Relaxed structures: SiO2

In SiO2, one Si atom in 12 (site 2 of 2) was replaced by Er or Yb. All runs used one cell of 36 atoms, in which the atoms and the lattice relaxed.

Yb substituting for Si (site 2 of 2) in SiO2 (C2/c), 1 in 12, spin-polarized, relaxed in r2SCAN:
36
Lattice="6.8189 2.4809 0.107 -1.4496 2.3782 -6.9144 -0.1156 10.2474 0.2926" pbc="T T T"
O 3.24 9.173 -6.181
Yb 0.179 8.987 -5.906
O 3.666 14.024 -5.934
Si 0.063 3.62 -5.793
O 0.377 5.203 -5.703
O 5.061 10.969 -5.538
O 5.312 5.811 -5.44
Si 4.1 4.825 -5.027
Si 3.826 10.135 -4.97
O 0.099 10.814 -5.024
O 1.005 2.904 -4.665
O 2.796 5.732 -4.739
O 0.972 7.576 -4.666
Si 1.214 5.995 -4.556
O 2.65 11.127 -4.485
Si 1.146 11.575 -4.082
O 4.485 4.051 -3.665
O 4.333 9.259 -3.705
O 0.674 5.41 -3.148
O 0.921 11.228 -2.517
Si 4.042 3.795 -2.134
Si 4.091 9.018 -2.126
O 2.429 3.726 -2.042
Si 1.202 4.749 -1.773
O 4.511 7.5 -1.798
O 2.518 9.199 -1.828
Si 1.325 10.173 -1.364
O 4.484 12.602 -1.408
O 4.651 4.937 -1.154
O 4.917 10.027 -1.16
O -0.034 3.975 -1.061
O 0.093 9.194 -1.023
O 1.785 5.951 -0.883
Si 5.174 6.421 -0.797
Si 5.337 11.491 -0.618
O 1.805 10.986 -0.061

Yb substituting for Si (site 2 of 2) in SiO2 (C2/c), 1 in 12, spin-polarized, relaxed in PBEsol:
36
Lattice="6.8866 2.5114 0.1033 -1.4735 2.4465 -6.9764 -0.1454 10.4526 0.2705" pbc="T T T"
O 3.265 9.378 -6.261
O 3.708 14.281 -6.023
Yb 0.165 9.13 -5.942
Si 0.066 3.606 -5.819
O 0.396 5.193 -5.767
O 5.105 11.157 -5.572
O 5.375 5.859 -5.448
Si 4.142 4.87 -5.072
Si 3.84 10.338 -5.037
O 0.089 10.945 -4.997
O 2.833 5.789 -4.815
O 0.981 7.619 -4.833
O 1.015 2.89 -4.691
Si 1.238 6.044 -4.654
O 2.665 11.355 -4.574
Si 1.157 11.766 -4.121
O 4.302 9.439 -3.761
O 4.486 4.076 -3.701
O 0.693 5.52 -3.214
O 1.001 11.475 -2.529
Si 4.07 9.252 -2.165
Si 4.058 3.944 -2.14
O 2.439 3.872 -2.02
O 2.479 9.334 -1.869
Si 1.196 4.901 -1.804
O 4.584 7.77 -1.788
O 4.631 2.539 -1.6
Si 1.308 10.348 -1.403
O 4.663 5.166 -1.254
O 4.836 10.362 -1.259
O -0.049 4.116 -1.101
O 0.013 9.419 -1.147
O 1.731 6.133 -0.912
Si 5.22 6.628 -0.836
Si 5.331 11.787 -0.668
O 1.787 11.088 -0.05
